Computed properties of Al3GaB4N4As4 (P-6m2)

Al3GaB4N4As4 was modelled from AlBNAs (P-6m2; itself made from BN by substitution) by replacing 25% of the Al by Ga in an ordered pattern.

VASP relaxed the cell in PBE+D3(BJ), with PBE PAW potentials (B, N, Al, Ga_d, As), a 520 eV cutoff, Gaussian smearing of 0.02 eV. That geometry also served for mBJ (VASP). A copy was also relaxed with the machine-learned potential MACE-MPA-0+D3(BJ).

Computing times, on virtual CPUs of a shared server
Method | k-points | One run
PBE+D3(BJ) (VASP) | 4×5×5 | 3.3 min on 1 CPU
mBJ (VASP) | 4×5×5 | 5.3 min on 1 CPU
MACE-MPA-0+D3(BJ) | n/a | under 1 s on 1 CPU
One run is the wall time to compute the 16-atom cell from scratch, at fixed geometry with those k-points, plus any analysis of its bands, orbitals and charges, which differs between methods.

A machine-learned potential finds that this structure, once disturbed, distorts and gains at least 7 meV per atom.

data_Al3GaB4N4As4
_symmetry_space_group_name_H-M 'P-6m2'
_symmetry_Int_Tables_number 187
_cell_length_a 6.526
_cell_length_b 6.526
_cell_length_c 6.566
_cell_angle_alpha 90
_cell_angle_beta 90
_cell_angle_gamma 120
loop_
_atom_site_label
_atom_site_fract_x
_atom_site_fract_y
_atom_site_fract_z
B1 0 0 0.5
B2 0 0.5 0.5
N1 0.3404 0.1702 0
N2 0.3333 0.6667 0
Ga1 0 0 0
Al1 0.0015 0.5007 0
As1 0.1666 0.3333 0.5
As2 0.6667 0.3333 0.5

Al has 3 N at 1.87 to 1.88 Å; Ga has 3 N at 1.92 Å; B has 3 As at 1.88 Å.

At 0 K, MACE-MPA-0+D3(BJ) finds it unstable, with imaginary vibration at the zone centre (down to 133i cm⁻¹).

Property | Method and value
Band gap (eV) | PBE+D3(BJ) gives 0.00, mBJ gives 0.25
Formation energy (eV/atom) | PBE+D3(BJ) gives −0.089, MACE-MPA-0+D3(BJ) gives −0.130
Volume per atom (Å³) | PBE+D3(BJ) gives 15.14, MACE-MPA-0+D3(BJ) gives 13.82

It has no band gap in PBE+D3(BJ).